Relaxed structures: Cd5ZnS4Se2

In Cd5ZnS4Se2, a fraction x of the S atoms was replaced by Te. Every composition used one cell of 12 atoms with 4 of these sites, and the atoms and the lattice relaxed.

Cd5ZnS4Se2 (Cm), relaxed in HSE06:
{"group": "Cm", "cell": {"a": 21.697, "b": 4.156, "c": 6.811, "beta": 90.1}, "sites": [["Cd", "2a", 0.0484, 0.5, 0.4938], ["Cd", "2a", 0.1111, 0, 0.0085], ["Cd", "2a", 0.2288, 0, 0.4933], ["Cd", "2a", 0.2775, 0.5, 0.9949], ["Cd", "2a", 0.445, 0, 0.9905], ["S", "2a", 0.0545, 0.5, 0.1207], ["S", "2a", 0.2226, 0, 0.1197], ["S", "2a", 0.2851, 0.5, 0.6201], ["S", "2a", 0.4367, 0, 0.6158], ["Se", "2a", 0.1125, 0, 0.6195], ["Se", "2a", 0.3893, 0.5, 0.1479], ["Zn", "2a", 0.3884, 0.5, 0.5133]]}

Cd5ZnTeS3Se2 (Cm), relaxed in PBEsol:
{"group": "Cm", "cell": {"a": 21.902, "b": 4.183, "c": 6.861, "beta": 90.05}, "sites": [["Cd", "2a", 0.0471, 0.5, 0.531], ["Cd", "2a", 0.1221, 0, 0.9982], ["Cd", "2a", 0.2303, 0, 0.4889], ["Cd", "2a", 0.2783, 0.5, 0.9873], ["Cd", "2a", 0.4352, 0, 0.9803], ["S", "2a", 0.229, 0, 0.1196], ["S", "2a", 0.2846, 0.5, 0.617], ["S", "2a", 0.4326, 0, 0.6119], ["Se", "2a", 0.1157, 0, 0.6187], ["Se", "2a", 0.3863, 0.5, 0.149], ["Te", "2a", 0.0525, 0.5, 0.1266], ["Zn", "2a", 0.3863, 0.5, 0.5094]]}

Cd5ZnTeS3Se2 (Cm), relaxed in r2SCAN:
{"group": "Cm", "cell": {"a": 22.112, "b": 4.219, "c": 6.919, "beta": 90.08}, "sites": [["Cd", "2a", 0.0473, 0.5, 0.5307], ["Cd", "2a", 0.1218, 0, 0.9975], ["Cd", "2a", 0.2305, 0, 0.489], ["Cd", "2a", 0.2783, 0.5, 0.9878], ["Cd", "2a", 0.4349, 0, 0.9814], ["S", "2a", 0.2287, 0, 0.1193], ["S", "2a", 0.2851, 0.5, 0.6171], ["S", "2a", 0.4327, 0, 0.6123], ["Se", "2a", 0.116, 0, 0.6181], ["Se", "2a", 0.386, 0.5, 0.1497], ["Te", "2a", 0.0525, 0.5, 0.126], ["Zn", "2a", 0.3863, 0.5, 0.5091]]}

Cd5ZnTe2S2Se2 (Cm), relaxed in HSE06:
{"group": "Cm", "cell": {"a": 22.598, "b": 4.306, "c": 7.067, "beta": 90.47}, "sites": [["Cd", "2a", 0.0483, 0.5, 0.5203], ["Cd", "2a", 0.1199, 0, 0.994], ["Cd", "2a", 0.2193, 0, 0.4832], ["Cd", "2a", 0.2777, 0.5, 0.0259], ["Cd", "2a", 0.4371, 0, 0.9752], ["S", "2a", 0.2245, 0, 0.1236], ["S", "2a", 0.4382, 0, 0.6096], ["Se", "2a", 0.1103, 0, 0.6208], ["Se", "2a", 0.3897, 0.5, 0.1417], ["Te", "2a", 0.0534, 0.5, 0.1219], ["Te", "2a", 0.2855, 0.5, 0.6258], ["Zn", "2a", 0.3961, 0.5, 0.496]]}

Cd5ZnTe2S2Se2 (Cm), relaxed in PBEsol:
{"group": "Cm", "cell": {"a": 22.346, "b": 4.254, "c": 6.994, "beta": 90.49}, "sites": [["Cd", "2a", 0.0479, 0.5, 0.5206], ["Cd", "2a", 0.1201, 0, 0.9944], ["Cd", "2a", 0.2193, 0, 0.4833], ["Cd", "2a", 0.2779, 0.5, 0.0261], ["Cd", "2a", 0.4368, 0, 0.9732], ["S", "2a", 0.2248, 0, 0.1239], ["S", "2a", 0.4376, 0, 0.6082], ["Se", "2a", 0.1103, 0, 0.621], ["Se", "2a", 0.39, 0.5, 0.1427], ["Te", "2a", 0.053, 0.5, 0.122], ["Te", "2a", 0.286, 0.5, 0.6263], ["Zn", "2a", 0.3964, 0.5, 0.4963]]}

Cd5ZnTe2S2Se2 (Cm), relaxed in r2SCAN:
{"group": "Cm", "cell": {"a": 22.564, "b": 4.294, "c": 7.055, "beta": 90.56}, "sites": [["Cd", "2a", 0.0479, 0.5, 0.5202], ["Cd", "2a", 0.1201, 0, 0.9935], ["Cd", "2a", 0.2194, 0, 0.4835], ["Cd", "2a", 0.278, 0.5, 0.0266], ["Cd", "2a", 0.4367, 0, 0.9741], ["S", "2a", 0.2247, 0, 0.1237], ["S", "2a", 0.4377, 0, 0.6083], ["Se", "2a", 0.1103, 0, 0.6202], ["Se", "2a", 0.3899, 0.5, 0.1438], ["Te", "2a", 0.0532, 0.5, 0.1213], ["Te", "2a", 0.2861, 0.5, 0.6264], ["Zn", "2a", 0.3961, 0.5, 0.4963]]}

Cd5ZnTe3SSe2 (Cm), relaxed in PBEsol:
{"group": "Cm", "cell": {"a": 22.609, "b": 4.37, "c": 7.127, "beta": 90.3}, "sites": [["Cd", "2a", 0.0569, 0.5, 0.4834], ["Cd", "2a", 0.1123, 0, 0.017], ["Cd", "2a", 0.2304, 0, 0.4859], ["Cd", "2a", 0.2856, 0.5, 0.0292], ["Cd", "2a", 0.4356, 0, 0.9873], ["S", "2a", 0.2826, 0.5, 0.3852], ["Se", "2a", 0.1163, 0, 0.3838], ["Se", "2a", 0.3867, 0.5, 0.8498], ["Te", "2a", 0.0528, 0.5, 0.875], ["Te", "2a", 0.2266, 0, 0.8798], ["Te", "2a", 0.4348, 0, 0.3815], ["Zn", "2a", 0.3793, 0.5, 0.5039]]}

Cd5ZnTe3SSe2 (Cm), relaxed in r2SCAN:
{"group": "Cm", "cell": {"a": 22.826, "b": 4.412, "c": 7.192, "beta": 90.38}, "sites": [["Cd", "2a", 0.0568, 0.5, 0.4832], ["Cd", "2a", 0.1124, 0, 0.0173], ["Cd", "2a", 0.2303, 0, 0.4864], ["Cd", "2a", 0.2859, 0.5, 0.0293], ["Cd", "2a", 0.4356, 0, 0.9861], ["S", "2a", 0.2828, 0.5, 0.3857], ["Se", "2a", 0.1163, 0, 0.384], ["Se", "2a", 0.3867, 0.5, 0.8491], ["Te", "2a", 0.0528, 0.5, 0.8752], ["Te", "2a", 0.2267, 0, 0.8806], ["Te", "2a", 0.4344, 0, 0.3809], ["Zn", "2a", 0.3792, 0.5, 0.5042]]}

Cd5ZnTe4Se2 (Cm), relaxed in PBEsol:
{"group": "Cm", "cell": {"a": 23.096, "b": 4.437, "c": 7.256, "beta": 90.03}, "sites": [["Cd", "2a", 0.0565, 0.5, 0.5082], ["Cd", "2a", 0.1108, 0, 0.979], ["Cd", "2a", 0.2197, 0, 0.5092], ["Cd", "2a", 0.2853, 0.5, 0.0093], ["Cd", "2a", 0.438, 0, 0.0053], ["Se", "2a", 0.1104, 0, 0.617], ["Se", "2a", 0.391, 0.5, 0.1439], ["Te", "2a", 0.0535, 0.5, 0.1209], ["Te", "2a", 0.2226, 0, 0.124], ["Te", "2a", 0.2839, 0.5, 0.6231], ["Te", "2a", 0.4389, 0, 0.6149], ["Zn", "2a", 0.3893, 0.5, 0.4832]]}

Cd5ZnTe4Se2 (Cm), relaxed in r2SCAN:
{"group": "Cm", "cell": {"a": 23.335, "b": 4.478, "c": 7.323, "beta": 90.03}, "sites": [["Cd", "2a", 0.0621, 0.5, 0.9939], ["Cd", "2a", 0.2146, 0, 0.9908], ["Cd", "2a", 0.2803, 0.5, 0.4911], ["Cd", "2a", 0.3892, 0.5, 0.0213], ["Cd", "2a", 0.4434, 0, 0.4918], ["Se", "2a", 0.1092, 0, 0.8551], ["Se", "2a", 0.3895, 0.5, 0.3832], ["Te", "2a", 0.061, 0.5, 0.385], ["Te", "2a", 0.216, 0, 0.3773], ["Te", "2a", 0.2774, 0.5, 0.8764], ["Te", "2a", 0.4466, 0, 0.8794], ["Zn", "2a", 0.1107, 0, 0.5167]]}
